Relaxed structures: Nb7Ni6

Biaxial strain was applied to Nb7Ni6 in the (0001) plane. Positive strain is tensile. The atoms and the rest of the lattice relaxed, so that the only stress is the imposed one.

Nb7Ni6 (R-3m), relaxed in PBE (GPAW):
{"group": "R-3m", "cell": {"a": 4.927, "c": 26.932}, "sites": [["Nb", "3a", 0, 0, 0], ["Nb", "6c", 0, 0, 0.1642], ["Nb", "6c", 0, 0, 0.3472], ["Nb", "6c", 0, 0, 0.4516], ["Ni", "18h", 0.0055, 0.5027, 0.4118]]}

Nb7Ni6 (R-3m), +1% biaxial strain in the (0001) plane, relaxed in PBE (GPAW):
{"group": "R-3m", "cell": {"a": 4.976, "c": 26.725}, "sites": [["Nb", "3a", 0, 0, 0], ["Nb", "6c", 0, 0, 0.1643], ["Nb", "6c", 0, 0, 0.3472], ["Nb", "6c", 0, 0, 0.4517], ["Ni", "18h", 0.006, 0.503, 0.4117]]}

Nb7Ni6 (R-3m), +2% biaxial strain in the (0001) plane, relaxed in PBE (GPAW):
{"group": "R-3m", "cell": {"a": 5.026, "c": 26.521}, "sites": [["Nb", "3a", 0, 0, 0], ["Nb", "6c", 0, 0, 0.1644], ["Nb", "6c", 0, 0, 0.3472], ["Nb", "6c", 0, 0, 0.4517], ["Ni", "18h", 0.0066, 0.5033, 0.4117]]}

Nb7Ni6 (R-3m), +3% biaxial strain in the (0001) plane, relaxed in PBE (GPAW):
{"group": "R-3m", "cell": {"a": 5.075, "c": 26.316}, "sites": [["Nb", "3a", 0, 0, 0], ["Nb", "6c", 0, 0, 0.1645], ["Nb", "6c", 0, 0, 0.3472], ["Nb", "6c", 0, 0, 0.4518], ["Ni", "18h", 0.0072, 0.5036, 0.4116]]}

Nb7Ni6 (R-3m), +3% biaxial strain in the (0001) plane, other dimensions held, relaxed in PBE (GPAW):
{"group": "R-3m", "cell": {"a": 5.075, "c": 26.932}, "sites": [["Nb", "3a", 0, 0, 0], ["Nb", "6c", 0, 0, 0.1641], ["Nb", "6c", 0, 0, 0.347], ["Nb", "6c", 0, 0, 0.4516], ["Ni", "18h", 0.0063, 0.5031, 0.4117]]}
